Relaxed structures: Sr2VO4

In Sr2VO4, every V atom was replaced by Ti, Cr, Zr or Mo. Each began in the structure of Sr2VO4, and the atoms and the lattice relaxed within its symmetry.

Sr2ZrO4 (I4/mmm), unstable to distortion according to a learned potential, relaxed in PBE (Quantum ESPRESSO):
{"group": "I4/mmm", "cell": {"a": 4.15, "c": 12.809}, "sites": [["O", "4c", 0, 0.5, 0], ["O", "4e", 0, 0, 0.1654], ["Sr", "4e", 0, 0, 0.3526], ["Zr", "2a", 0, 0, 0]]}

Sr2MoO4 (I4/mmm), unstable to distortion according to a learned potential, relaxed in PBE (Quantum ESPRESSO):
{"group": "I4/mmm", "cell": {"a": 3.919, "c": 13.01}, "sites": [["Mo", "2a", 0, 0, 0], ["O", "4c", 0, 0.5, 0], ["O", "4e", 0, 0, 0.1634], ["Sr", "4e", 0, 0, 0.3506]]}

Sr2MoO4 (I4/mmm), held on the lattice of Sr2VO4, relaxed in PBE (Quantum ESPRESSO):
{"group": "I4/mmm", "cell": {"a": 3.826, "c": 12.758}, "sites": [["Mo", "2a", 0, 0, 0], ["O", "4c", 0, 0.5, 0], ["O", "4e", 0, 0, 0.1648], ["Sr", "4e", 0, 0, 0.3502]]}
